Relaxed structures from a DFT study of Rh on Zr's site in ZrO2 (P42/nmc)

They can include metastable forms and reference structures, such as a clean host or a free molecule. Learned potentials proposed many of the starting structures, and made any amorphous part.

A periodic cell (O96RhZr47, charge +1, atomic moments summing to 1.9 μB), relaxed in r2SCAN:
144
Lattice="0 -7.2017 10.4544 7.2017 -10.8025 0 7.2017 10.8025 0" pbc="T T T"
O 8.101 -6.287 0.239
O 4.5 -2.719 0.243
O 4.507 4.512 0.239
O 8.095 8.088 0.244
O 4.508 -6.318 0.281
O 8.085 -2.692 0.284
O 11.722 -2.691 0.285
O 0.913 0.904 0.323
O 4.49 0.898 0.323
O 8.094 0.896 0.274
O 11.711 0.898 0.273
O 8.091 4.485 0.28
Zr 8.151 -8.067 1.293
Zr 4.52 -4.507 1.299
Zr 8.081 -4.501 1.293
Zr 11.724 -4.505 1.291
Zr 0.945 -0.927 1.291
Zr 4.451 -0.934 1.295
Zr 8.066 -0.89 1.32
Zr 11.735 -0.891 1.318
Zr 4.454 2.73 1.289
Zr 8.072 2.683 1.322
Zr 11.733 2.682 1.324
Zr 8.082 6.3 1.298
O 9.905 -7.758 2.217
O 2.697 -1.248 2.216
O 2.701 -4.535 2.337
O 6.303 -4.502 2.345
O 9.902 -4.472 2.329
O 9.902 -0.867 2.325
O 9.902 2.67 2.335
O 6.299 6.3 2.345
O 6.373 -8.208 2.365
O 6.229 -0.796 2.367
O 13.573 -0.801 2.365
O 6.23 2.6 2.363
O 4.529 -6.366 2.887
O 8.056 -6.233 2.88
O 0.854 -2.783 2.878
O 4.547 -2.774 2.876
O 8.076 -2.635 2.888
O 11.726 -2.637 2.887
O 8.075 0.903 2.897
O 11.728 0.901 2.897
O 8.076 4.438 2.886
O 4.545 4.577 2.881
O 8.37 -9.902 3.021
O 4.23 0.895 3.023
Zr 9.902 -6.213 3.833
Zr 2.7 -2.791 3.831
Zr 6.366 -9.904 3.911
Zr 2.701 -6.35 3.904
Zr 6.308 -6.304 3.943
Zr 6.294 -2.699 3.94
Zr 9.902 -2.654 3.901
Zr 13.509 -2.703 3.937
Zr 6.237 0.901 3.91
Zr 9.902 0.899 3.881
Zr 6.294 4.5 3.939
Rh 2.699 0.9 4.284
O 9.919 -8.093 4.812
O 2.676 -0.909 4.81
O 2.705 -4.576 4.937
O 9.897 -4.427 4.942
O 6.399 -11.692 4.98
O 6.389 -8.117 4.984
O 6.3 -4.501 4.967
O 13.505 -4.503 4.969
O 6.209 -0.885 4.983
O 9.899 -0.877 4.964
O 6.203 2.688 4.982
O 9.907 2.672 4.96
O 4.565 -9.907 5.479
O 4.533 -6.334 5.502
O 8.165 -6.286 5.497
O 11.636 -6.281 5.497
O 0.965 -2.724 5.486
O 4.434 -2.715 5.486
O 8.067 -2.669 5.5
O 11.735 -2.671 5.498
O 8.037 0.901 5.479
O 8.071 4.467 5.499
O 8.254 -9.895 5.553
O 4.344 0.895 5.554
Zr 4.495 -8.126 6.536
Zr 0.901 -4.526 6.528
Zr 4.498 -4.523 6.527
Zr 8.107 -4.474 6.532
Zr 11.697 -4.476 6.534
Zr 8.11 -0.879 6.539
Zr 11.699 -0.882 6.541
Zr 8.103 2.678 6.541
Zr 8.071 -11.756 6.558
Zr 11.733 -8.051 6.566
Zr 8.061 -8.049 6.575
Zr 4.542 -0.953 6.57
O 9.903 -11.713 7.515
O 9.9 -8.102 7.521
O 2.7 -4.492 7.547
O 6.29 -11.713 7.586
O 2.7 -8.101 7.551
O 6.286 -8.098 7.596
O 6.303 -4.497 7.571
O 9.902 -4.522 7.57
O 13.5 -4.497 7.574
O 6.318 -0.911 7.59
O 9.903 -0.886 7.568
O 6.311 2.705 7.592
O 8.091 -13.491 8.095
O 4.501 -9.903 8.097
O 8.088 -9.904 8.125
O 0.897 -6.291 8.126
O 4.5 -6.29 8.127
O 8.092 -6.322 8.117
O 11.711 -6.32 8.115
O 4.511 -2.689 8.096
O 8.117 -2.713 8.113
O 11.69 -2.71 8.114
O 4.514 0.895 8.124
O 8.101 0.902 8.098
Zr 6.29 -13.512 9.149
Zr 2.701 -9.923 9.142
Zr 9.903 -9.89 9.13
Zr 2.699 -6.301 9.136
Zr 2.699 -2.686 9.126
Zr 6.3 -9.902 9.162
Zr 6.294 -6.302 9.172
Zr 9.902 -6.302 9.154
Zr 13.505 -6.299 9.171
Zr 6.315 -2.712 9.152
Zr 9.902 -2.721 9.168
Zr 6.304 0.903 9.165
O 2.699 -8.1 10.141
O 2.702 -4.5 10.137
O 6.301 -15.301 10.196
O 6.296 -11.709 10.193
O 9.907 -11.69 10.154
O 6.297 -8.107 10.201
O 9.904 -8.104 10.167
O 13.509 -8.102 10.198
O 6.301 -4.502 10.193
O 9.9 -4.514 10.193
O 6.306 -0.906 10.192
O 9.897 -0.915 10.182

A periodic cell (O96RhZr47, charge +3, atomic moments summing to 1.9 μB), relaxed in r2SCAN:
144
Lattice="0 -7.2017 10.4544 7.2017 -10.8025 0 7.2017 10.8025 0" pbc="T T T"
O 8.057 -6.215 0.209
O 4.458 -2.691 0.248
O 8.066 -2.67 0.224
O 8.069 0.91 0.237
O 4.43 4.502 0.239
O 8.093 4.475 0.246
O 8.073 8.007 0.213
O 4.516 -6.315 0.267
O 11.704 -2.689 0.265
O 4.432 0.912 0.266
O 11.743 0.89 0.254
O 0.854 0.902 0.386
Zr 8.041 -7.992 1.181
Zr 0.834 -1.008 1.18
Zr 4.494 -4.504 1.263
Zr 11.696 -4.489 1.254
Zr 8.086 -4.43 1.3
Zr 4.523 -0.897 1.285
Zr 8.089 -0.882 1.29
Zr 11.7 -0.902 1.306
Zr 4.515 2.717 1.284
Zr 8.095 2.681 1.307
Zr 11.695 2.684 1.315
Zr 8.103 6.233 1.318
O 9.793 -8.411 2.294
O 6.267 -4.477 2.347
O 9.912 -4.488 2.323
O 9.879 -0.965 2.314
O 6.306 -0.889 2.344
O 2.589 -0.522 2.264
O 6.305 2.714 2.335
O 9.877 2.772 2.343
O 6.276 6.299 2.34
O 6.368 -8.333 2.389
O 2.719 -4.486 2.372
O 13.564 -0.67 2.386
O 8.112 -6.358 2.828
O 0.924 -2.615 2.828
O 4.439 -2.568 2.837
O 8.109 0.906 2.843
O 11.556 0.908 2.836
O 4.443 4.395 2.839
O 4.558 -6.389 2.878
O 8.088 -2.733 2.86
O 11.764 -2.611 2.876
O 4.58 0.918 2.917
O 8.094 4.549 2.887
Rh 2.809 0.901 3.637
Zr 2.713 -6.322 3.918
Zr 6.32 -6.323 3.932
Zr 9.903 -6.316 3.93
Zr 2.709 -2.735 3.944
Zr 6.285 -2.717 3.877
Zr 9.91 -2.705 3.894
Zr 13.526 -2.689 3.921
Zr 9.812 0.898 3.944
Zr 6.281 4.512 3.888
Zr 6.004 -9.905 3.982
Zr 6.35 0.898 4.005
O 8.16 -9.906 4.156
O 10.164 -8.339 4.796
O 2.973 -0.66 4.775
O 2.722 -4.498 4.948
O 9.913 -4.533 4.913
O 6.396 -0.973 4.947
O 6.4 2.77 4.949
O 6.283 -11.727 5.027
O 6.286 -8.091 5.028
O 6.347 -4.527 4.952
O 13.551 -4.477 4.956
O 9.908 -0.901 4.954
O 9.918 2.689 4.973
O 4.491 -9.91 5.479
O 8.212 -6.362 5.461
O 4.481 -6.286 5.494
O 11.678 -6.314 5.462
O 1.021 -2.656 5.459
O 4.468 -2.7 5.454
O 8.167 -2.729 5.477
O 11.674 -2.73 5.486
O 8.109 0.9 5.482
O 8.168 4.519 5.519
O 8.093 -9.908 5.596
O 4.928 0.901 5.632
Zr 11.739 -8.125 6.518
Zr 0.887 -4.515 6.541
Zr 4.469 -4.487 6.541
Zr 8.091 -4.49 6.511
Zr 11.689 -4.525 6.536
Zr 11.644 -0.95 6.537
Zr 4.529 -0.877 6.505
Zr 8.083 -0.926 6.515
Zr 8.075 2.715 6.549
Zr 7.996 -11.808 6.645
Zr 4.433 -8.067 6.551
Zr 8.001 -8.009 6.651
O 9.882 -11.726 7.467
O 9.887 -8.104 7.484
O 6.225 -11.729 7.631
O 2.666 -8.092 7.593
O 6.229 -8.079 7.637
O 9.88 -4.559 7.557
O 2.678 -4.453 7.57
O 6.292 -4.549 7.561
O 13.487 -4.492 7.573
O 6.312 -0.923 7.588
O 9.866 -0.925 7.58
O 6.305 2.716 7.607
O 8.04 -9.906 8.05
O 8.055 -13.463 8.085
O 4.46 -9.907 8.083
O 8.066 -6.356 8.101
O 4.442 -6.288 8.113
O 11.704 -6.31 8.1
O 8.084 -2.754 8.081
O 4.505 -2.71 8.082
O 11.656 -2.724 8.094
O 4.469 0.882 8.116
O 8.082 0.891 8.077
O 0.883 -6.265 8.152
Zr 2.667 -9.934 9.123
Zr 9.867 -9.878 9.104
Zr 9.908 -6.292 9.122
Zr 2.701 -2.678 9.105
Zr 6.284 -2.71 9.124
Zr 9.87 -2.722 9.144
Zr 6.284 0.855 9.118
Zr 6.24 -13.476 9.154
Zr 6.233 -9.885 9.154
Zr 2.669 -6.304 9.191
Zr 6.245 -6.284 9.152
Zr 13.478 -6.312 9.17
O 9.887 -11.667 10.128
O 9.907 -8.091 10.148
O 6.313 -15.281 10.2
O 6.244 -11.672 10.199
O 2.627 -8.14 10.188
O 6.22 -8.086 10.212
O 13.532 -8.145 10.198
O 2.618 -4.461 10.177
O 6.223 -4.495 10.198
O 9.935 -4.521 10.191
O 6.253 -0.939 10.183
O 9.908 -0.935 10.196

A periodic cell (O96RhZr47, charge -3), relaxed in r2SCAN:
144
Lattice="0 -7.2017 10.4544 7.2017 -10.8025 0 7.2017 10.8025 0" pbc="T T T"
O 0.915 0.885 0.162
O 4.489 0.895 0.166
O 4.513 -6.281 0.274
O 8.09 -6.324 0.291
O 4.544 -2.682 0.273
O 8.116 -2.711 0.293
O 11.689 -2.714 0.29
O 8.153 0.903 0.29
O 11.658 0.909 0.287
O 4.511 4.48 0.285
O 8.094 4.524 0.275
O 8.065 8.122 0.269
Zr 8.13 -8.182 1.327
Zr 4.515 -4.469 1.311
Zr 8.111 -4.536 1.332
Zr 11.706 -4.53 1.328
Zr 8.125 -0.902 1.33
Zr 11.687 -0.899 1.321
Zr 0.926 -0.841 1.329
Zr 4.487 -0.835 1.329
Zr 4.477 2.626 1.333
Zr 8.116 2.719 1.309
Zr 11.697 2.719 1.311
Zr 8.096 6.334 1.306
O 6.296 -8.014 2.321
O 9.904 -7.894 2.285
O 2.703 -4.46 2.32
O 6.304 -4.499 2.323
O 2.704 -1.107 2.274
O 6.316 -0.987 2.326
O 13.496 -0.987 2.311
O 9.906 2.696 2.335
O 6.314 2.785 2.313
O 6.308 6.303 2.328
O 9.909 -4.537 2.369
O 9.908 -0.895 2.376
O 8.005 -9.905 2.682
O 4.604 0.898 2.684
O 4.476 -6.266 2.877
O 8.082 -6.245 2.931
O 0.876 -2.742 2.918
O 4.53 -2.747 2.92
O 8.135 -2.736 2.904
O 11.675 -2.742 2.898
O 8.098 0.895 2.88
O 11.715 0.901 2.878
O 4.533 4.548 2.923
O 8.137 4.536 2.872
Zr 6.366 -9.907 3.829
Zr 6.244 0.9 3.831
Zr 6.279 -6.312 3.932
Zr 9.913 -6.343 3.862
Zr 2.706 -6.245 3.929
Zr 2.702 -2.654 3.853
Zr 6.326 -2.689 3.94
Zr 13.479 -2.688 3.935
Zr 6.34 4.489 3.928
Zr 9.906 -2.76 3.96
Zr 9.906 0.892 3.954
O 6.094 -11.682 4.887
O 6.155 -8.127 4.908
O 6.301 -4.502 4.945
O 13.505 -4.502 4.948
O 9.909 -0.957 4.943
O 6.453 -0.877 4.913
O 6.506 2.681 4.885
O 9.897 2.757 4.915
O 9.894 -4.588 4.989
O 2.71 -4.416 4.956
Rh 9.903 -9.905 5.195
O 9.889 -7.929 5.162
O 2.715 -1.079 5.162
O 7.949 -13.459 5.533
O 4.332 -9.897 5.545
O 7.865 -9.927 5.466
O 4.473 -6.258 5.486
O 7.937 -6.34 5.547
O 11.851 -6.343 5.532
O 11.663 -2.756 5.527
O 4.664 -2.662 5.539
O 8.133 -2.744 5.525
O 4.739 0.92 5.464
O 8.27 0.893 5.544
O 8.143 4.558 5.486
Zr 4.507 -8.088 6.492
Zr 11.708 -4.55 6.537
Zr 0.89 -4.458 6.521
Zr 4.517 -4.46 6.52
Zr 8.1 -4.548 6.539
Zr 8.104 -0.906 6.514
Zr 11.709 -0.906 6.508
Zr 8.099 2.713 6.484
Zr 8.177 -11.697 6.614
Zr 8.149 -8.128 6.58
Zr 11.624 -8.11 6.607
Zr 4.461 -0.878 6.582
O 6.308 -11.697 7.549
O 2.707 -8.083 7.549
O 6.3 2.687 7.538
O 6.301 -8.126 7.558
O 2.702 -4.493 7.555
O 6.302 -4.493 7.572
O 9.906 -4.516 7.58
O 13.505 -4.497 7.573
O 6.304 -0.879 7.564
O 9.9 -0.916 7.57
O 9.922 -11.768 7.74
O 9.884 -8.038 7.739
O 8.11 -13.507 8.138
O 4.502 -9.911 8.127
O 8.126 -9.916 8.129
O 0.893 -6.303 8.057
O 4.515 -6.298 8.059
O 8.098 -6.286 8.135
O 11.7 -6.306 8.13
O 4.508 -2.718 8.137
O 8.1 -2.703 8.127
O 11.709 -2.7 8.128
O 4.476 0.912 8.125
O 8.105 0.913 8.124
Zr 2.701 -9.89 9.137
Zr 2.703 -6.315 9.089
Zr 6.283 -6.302 9.125
Zr 13.524 -6.305 9.119
Zr 9.907 -2.674 9.136
Zr 6.318 0.907 9.148
Zr 6.302 -13.51 9.164
Zr 6.285 -9.893 9.157
Zr 9.901 -9.917 9.218
Zr 9.896 -6.302 9.201
Zr 2.713 -2.71 9.202
Zr 6.309 -2.71 9.162
O 6.279 -15.326 10.173
O 6.317 -11.701 10.167
O 2.709 -8.097 10.157
O 6.343 -8.083 10.172
O 13.452 -8.085 10.157
O 2.698 -4.539 10.172
O 6.337 -4.521 10.172
O 9.9 -4.462 10.186
O 6.289 -0.897 10.171
O 9.903 -0.876 10.178
O 9.9 -11.721 10.26
O 9.908 -8.115 10.253

A periodic cell (O96RhZr47, charge -2, atomic moments summing to 1 μB), relaxed in r2SCAN:
144
Lattice="0 -7.2017 10.4544 7.2017 -10.8025 0 7.2017 10.8025 0" pbc="T T T"
O 4.516 -2.686 0.246
O 0.894 0.9 0.21
O 4.507 0.897 0.207
O 8.088 8.118 0.247
O 4.5 -6.292 0.257
O 8.085 -6.317 0.252
O 8.105 -2.707 0.272
O 11.701 -2.707 0.271
O 8.124 0.903 0.261
O 11.681 0.901 0.261
O 4.515 4.486 0.251
O 8.1 4.51 0.258
Zr 8.133 -8.146 1.319
Zr 4.51 -4.474 1.282
Zr 8.096 -4.527 1.291
Zr 11.709 -4.528 1.291
Zr 0.931 -0.858 1.315
Zr 4.472 -0.86 1.315
Zr 8.095 -0.901 1.298
Zr 11.708 -0.9 1.298
Zr 4.47 2.653 1.318
Zr 8.095 2.708 1.292
Zr 11.713 2.707 1.291
Zr 8.093 6.33 1.281
O 9.903 -7.826 2.229
O 2.702 -1.173 2.225
O 6.312 -8.077 2.32
O 2.7 -4.525 2.294
O 6.3 -4.5 2.307
O 9.903 -4.476 2.311
O 6.291 -0.927 2.321
O 9.902 -0.88 2.322
O 13.514 -0.923 2.319
O 6.292 2.728 2.32
O 9.903 2.681 2.31
O 6.303 6.301 2.306
O 8.136 -9.902 2.808
O 4.472 0.901 2.799
O 4.496 -6.311 2.865
O 8.07 -6.227 2.889
O 0.867 -2.771 2.882
O 4.533 -2.774 2.882
O 8.108 -2.693 2.878
O 11.695 -2.692 2.877
O 8.081 0.9 2.869
O 11.724 0.9 2.87
O 8.109 4.492 2.866
O 4.533 4.574 2.888
Zr 6.393 -9.905 3.846
Zr 2.7 -2.713 3.845
Zr 6.21 0.9 3.843
Zr 2.703 -6.296 3.892
Zr 6.293 -6.303 3.911
Zr 9.904 -6.285 3.852
Zr 6.308 -2.696 3.914
Zr 9.901 -2.708 3.906
Zr 13.494 -2.699 3.912
Zr 9.903 0.897 3.892
Zr 6.314 4.499 3.909
Rh 2.697 0.901 4.511
O 6.272 -11.695 4.922
O 6.28 -8.112 4.924
O 2.701 -4.505 4.933
O 6.299 -4.5 4.933
O 9.898 -4.497 4.948
O 13.502 -4.502 4.933
O 6.318 -0.887 4.925
O 9.903 -0.913 4.923
O 6.327 2.69 4.922
O 9.901 2.713 4.912
O 9.895 -7.947 4.978
O 2.701 -1.054 4.973
O 4.445 -9.903 5.497
O 7.991 -9.902 5.527
O 4.501 -6.303 5.475
O 8.02 -6.28 5.507
O 11.774 -6.285 5.501
O 0.825 -2.716 5.498
O 4.577 -2.717 5.5
O 8.098 -2.697 5.492
O 11.701 -2.702 5.492
O 4.598 0.901 5.521
O 8.159 0.898 5.496
O 8.101 4.5 5.476
Zr 8.111 -11.729 6.523
Zr 4.508 -8.114 6.495
Zr 8.117 -8.071 6.519
Zr 11.691 -8.076 6.522
Zr 0.893 -4.508 6.505
Zr 4.508 -4.509 6.505
Zr 8.1 -4.491 6.518
Zr 11.702 -4.496 6.517
Zr 4.49 -0.929 6.521
Zr 8.099 -0.886 6.509
Zr 11.706 -0.887 6.507
Zr 8.095 2.688 6.494
O 6.3 -11.713 7.544
O 2.702 -8.103 7.526
O 6.303 -8.099 7.543
O 2.701 -4.502 7.532
O 6.3 -0.906 7.544
O 9.902 -0.898 7.54
O 6.302 2.706 7.542
O 9.901 -11.705 7.575
O 9.903 -8.098 7.578
O 6.301 -4.496 7.553
O 9.901 -4.503 7.551
O 13.503 -4.497 7.551
O 8.107 -13.502 8.101
O 4.508 -9.9 8.097
O 8.109 -9.905 8.119
O 0.893 -6.299 8.075
O 4.508 -6.299 8.074
O 8.107 -6.305 8.104
O 11.695 -6.307 8.101
O 4.496 -2.7 8.101
O 8.102 -2.704 8.105
O 11.7 -2.705 8.104
O 4.494 0.903 8.117
O 8.096 0.905 8.097
Zr 6.302 -13.509 9.138
Zr 2.701 -9.889 9.128
Zr 6.308 -9.893 9.136
Zr 9.903 -9.909 9.146
Zr 2.701 -6.303 9.089
Zr 6.299 -6.304 9.123
Zr 13.504 -6.303 9.123
Zr 2.701 -2.711 9.147
Zr 6.3 -2.708 9.139
Zr 9.902 -2.693 9.13
Zr 6.296 0.909 9.136
Zr 9.902 -6.303 9.151
O 2.702 -8.081 10.131
O 2.701 -4.527 10.138
O 9.901 -0.886 10.147
O 6.266 -15.314 10.155
O 6.304 -11.701 10.153
O 9.901 -11.718 10.172
O 6.34 -8.092 10.155
O 9.903 -8.107 10.175
O 13.469 -8.092 10.155
O 6.332 -4.512 10.158
O 9.902 -4.491 10.157
O 6.299 -0.898 10.154

A periodic cell (O96RhZr47, atomic moments summing to 1 μB), relaxed in r2SCAN:
144
Lattice="0 -7.2017 10.4544 7.2017 -10.8025 0 7.2017 10.8025 0" pbc="T T T"
O 8.106 -6.297 0.245
O 4.496 -2.709 0.246
O 4.502 4.504 0.247
O 8.099 8.095 0.248
O 4.502 -6.308 0.27
O 8.096 -2.697 0.267
O 11.71 -2.693 0.268
O 0.892 0.9 0.289
O 4.508 0.898 0.29
O 8.098 0.898 0.264
O 11.705 0.902 0.264
O 8.094 4.49 0.271
Zr 8.145 -8.091 1.301
Zr 4.513 -4.5 1.293
Zr 8.09 -4.505 1.288
Zr 11.712 -4.506 1.288
Zr 0.943 -0.909 1.297
Zr 4.456 -0.915 1.3
Zr 8.076 -0.894 1.306
Zr 11.725 -0.892 1.305
Zr 4.457 2.707 1.3
Zr 8.078 2.689 1.311
Zr 11.728 2.691 1.311
Zr 8.091 6.305 1.292
O 9.903 -7.795 2.24
O 2.698 -1.208 2.239
O 6.353 -8.177 2.342
O 2.702 -4.534 2.326
O 6.303 -4.501 2.328
O 9.9 -4.469 2.323
O 9.902 -0.871 2.318
O 6.25 -0.826 2.342
O 13.555 -0.827 2.341
O 6.248 2.625 2.342
O 9.902 2.672 2.321
O 6.3 6.301 2.329
O 8.317 -9.901 2.945
O 4.521 -6.351 2.878
O 8.064 -6.24 2.881
O 0.862 -2.773 2.88
O 4.539 -2.763 2.878
O 8.083 -2.652 2.876
O 11.72 -2.649 2.878
O 4.284 0.899 2.946
O 8.076 0.899 2.888
O 11.728 0.9 2.887
O 8.083 4.447 2.88
O 4.538 4.571 2.884
Zr 6.39 -9.902 3.874
Zr 2.702 -6.333 3.9
Zr 6.309 -6.303 3.93
Zr 9.903 -6.258 3.855
Zr 2.699 -2.745 3.853
Zr 6.295 -2.7 3.929
Zr 9.9 -2.672 3.9
Zr 13.509 -2.701 3.928
Zr 6.212 0.899 3.875
Zr 9.903 0.899 3.885
Zr 6.294 4.498 3.929
Rh 2.7 0.901 4.23
O 9.906 -8.052 4.908
O 2.703 -4.555 4.934
O 9.898 -4.447 4.94
O 2.693 -0.949 4.905
O 9.9 -0.889 4.948
O 9.905 2.685 4.944
O 6.378 -11.684 4.955
O 6.375 -8.122 4.959
O 6.301 -4.501 4.953
O 13.503 -4.503 4.954
O 6.225 -0.881 4.957
O 6.223 2.68 4.958
O 4.528 -9.905 5.483
O 8.241 -9.9 5.498
O 4.53 -6.33 5.491
O 8.12 -6.272 5.498
O 11.677 -6.272 5.498
O 0.924 -2.73 5.491
O 4.48 -2.728 5.491
O 8.07 -2.674 5.49
O 11.732 -2.674 5.489
O 4.359 0.899 5.498
O 8.074 0.899 5.483
O 8.073 4.472 5.49
Zr 8.1 -11.747 6.528
Zr 4.505 -8.126 6.523
Zr 8.101 -8.059 6.533
Zr 11.705 -8.061 6.532
Zr 0.9 -4.525 6.521
Zr 4.499 -4.525 6.521
Zr 8.105 -4.473 6.528
Zr 11.696 -4.475 6.528
Zr 4.504 -0.943 6.531
Zr 8.1 -0.88 6.528
Zr 11.704 -0.879 6.528
Zr 8.096 2.676 6.525
O 9.902 -11.717 7.545
O 2.7 -8.105 7.543
O 9.903 -8.093 7.549
O 2.7 -4.51 7.545
O 6.301 -11.709 7.56
O 6.303 -8.1 7.563
O 6.301 -4.498 7.561
O 9.901 -4.501 7.562
O 13.501 -4.499 7.561
O 6.3 -0.906 7.56
O 9.902 -0.885 7.555
O 6.301 2.702 7.564
O 8.1 -13.501 8.094
O 4.506 -9.901 8.097
O 8.098 -9.903 8.1
O 0.896 -6.301 8.111
O 4.504 -6.301 8.112
O 8.1 -6.31 8.107
O 11.703 -6.309 8.106
O 4.501 -2.698 8.094
O 8.107 -2.702 8.109
O 11.696 -2.701 8.108
O 4.506 0.898 8.101
O 8.098 0.901 8.097
Zr 6.297 -13.509 9.138
Zr 2.702 -9.913 9.136
Zr 6.312 -9.9 9.142
Zr 9.904 -9.896 9.126
Zr 2.7 -6.303 9.12
Zr 9.902 -6.302 9.145
Zr 2.699 -2.695 9.134
Zr 6.302 -2.708 9.141
Zr 6.294 0.903 9.145
Zr 6.301 -6.305 9.154
Zr 13.501 -6.3 9.154
Zr 9.9 -2.711 9.15
O 2.698 -8.093 10.146
O 2.703 -4.514 10.147
O 6.29 -15.3 10.176
O 6.301 -11.705 10.173
O 9.906 -11.698 10.155
O 6.311 -8.108 10.177
O 9.904 -8.101 10.167
O 13.495 -8.104 10.176
O 6.308 -4.502 10.175
O 9.899 -4.507 10.18
O 6.3 -0.903 10.175
O 9.895 -0.906 10.166

A periodic cell (O96RhZr47, charge +2, atomic moments summing to 1 μB), relaxed in r2SCAN:
144
Lattice="0 -7.2017 10.4544 7.2017 -10.8025 0 7.2017 10.8025 0" pbc="T T T"
O 8.078 -6.213 0.214
O 4.469 -2.695 0.249
O 8.08 -2.664 0.229
O 8.076 0.912 0.24
O 4.428 4.502 0.248
O 8.095 4.472 0.243
O 8.086 8 0.212
O 4.542 -6.322 0.263
O 11.717 -2.682 0.263
O 4.426 0.905 0.283
O 11.765 0.893 0.258
O 0.901 0.895 0.439
Zr 8.067 -7.986 1.195
Zr 0.865 -1.023 1.197
Zr 4.506 -4.508 1.267
Zr 11.705 -4.488 1.259
Zr 8.111 -4.429 1.306
Zr 4.513 -0.908 1.294
Zr 8.1 -0.878 1.301
Zr 11.712 -0.899 1.319
Zr 4.509 2.716 1.292
Zr 8.105 2.685 1.31
Zr 11.71 2.688 1.32
Zr 8.118 6.231 1.323
O 9.814 -8.314 2.341
O 2.729 -4.544 2.336
O 6.288 -4.486 2.336
O 9.929 -4.434 2.315
O 9.89 -0.959 2.318
O 6.3 -0.891 2.335
O 2.614 -0.686 2.34
O 6.301 2.708 2.33
O 9.888 2.767 2.33
O 6.284 6.287 2.332
O 6.385 -8.325 2.384
O 13.585 -0.673 2.381
O 8.127 -6.337 2.832
O 0.921 -2.667 2.83
O 4.462 -2.621 2.84
O 8.114 0.901 2.845
O 11.57 0.906 2.839
O 4.458 4.421 2.845
O 4.573 -6.393 2.879
O 8.094 -2.72 2.862
O 11.779 -2.607 2.873
O 4.563 0.91 2.924
O 8.098 4.534 2.892
Rh 2.79 0.898 3.633
Zr 9.918 -6.397 3.948
Zr 2.728 -6.28 3.922
Zr 6.337 -6.315 3.924
Zr 6.293 -2.716 3.879
Zr 9.922 -2.733 3.899
Zr 13.535 -2.699 3.922
Zr 2.719 -2.628 3.942
Zr 6.287 4.511 3.889
Zr 6.018 -9.904 3.985
Zr 6.345 0.9 3.995
Zr 9.82 0.9 3.952
O 8.168 -9.908 4.147
O 10.119 -8.295 4.876
O 9.927 -4.559 4.914
O 2.741 -4.451 4.93
O 6.363 -4.522 4.944
O 6.429 -0.965 4.932
O 9.931 -0.905 4.945
O 2.922 -0.716 4.868
O 6.431 2.766 4.938
O 6.268 -11.734 5.006
O 6.277 -8.081 5.01
O 13.555 -4.486 4.952
O 9.936 2.701 4.957
O 4.504 -9.905 5.484
O 8.193 -6.357 5.467
O 4.481 -6.271 5.497
O 11.715 -6.322 5.47
O 0.994 -2.659 5.462
O 4.517 -2.687 5.462
O 8.195 -2.733 5.478
O 11.674 -2.741 5.484
O 8.131 0.902 5.484
O 8.2 4.53 5.532
O 8.049 -9.908 5.602
O 4.926 0.901 5.625
Zr 4.456 -8.057 6.542
Zr 11.718 -8.135 6.516
Zr 0.904 -4.503 6.54
Zr 4.476 -4.473 6.529
Zr 8.106 -4.495 6.506
Zr 11.698 -4.532 6.527
Zr 11.667 -0.951 6.525
Zr 4.508 -0.869 6.501
Zr 8.09 -0.925 6.51
Zr 8.086 2.717 6.544
Zr 8.049 -11.802 6.633
Zr 8.047 -8.015 6.638
O 9.897 -11.741 7.53
O 9.898 -8.08 7.542
O 6.262 -11.728 7.607
O 2.682 -8.094 7.584
O 6.261 -8.081 7.614
O 2.693 -4.464 7.571
O 6.301 -4.544 7.551
O 9.895 -4.546 7.56
O 13.499 -4.49 7.563
O 6.313 -0.909 7.574
O 9.883 -0.919 7.57
O 6.309 2.718 7.592
O 8.076 -13.472 8.085
O 4.48 -9.91 8.083
O 8.072 -9.902 8.059
O 4.46 -6.302 8.121
O 8.082 -6.344 8.101
O 11.712 -6.296 8.105
O 4.508 -2.713 8.085
O 8.093 -2.744 8.08
O 11.675 -2.712 8.093
O 4.466 0.894 8.114
O 8.092 0.897 8.075
O 0.895 -6.273 8.174
Zr 6.263 -13.479 9.148
Zr 2.681 -9.938 9.113
Zr 6.254 -9.882 9.145
Zr 9.879 -9.871 9.133
Zr 6.265 -6.286 9.146
Zr 9.913 -6.296 9.128
Zr 2.711 -2.673 9.12
Zr 6.293 -2.708 9.117
Zr 9.884 -2.723 9.137
Zr 6.293 0.857 9.11
Zr 2.686 -6.309 9.196
Zr 13.481 -6.317 9.168
O 6.348 -15.286 10.191
O 6.26 -11.671 10.183
O 9.898 -11.663 10.15
O 2.636 -8.146 10.188
O 6.229 -8.085 10.2
O 9.921 -8.083 10.175
O 13.555 -8.142 10.193
O 2.628 -4.467 10.18
O 6.22 -4.495 10.185
O 9.944 -4.519 10.188
O 6.25 -0.936 10.17
O 9.927 -0.937 10.175
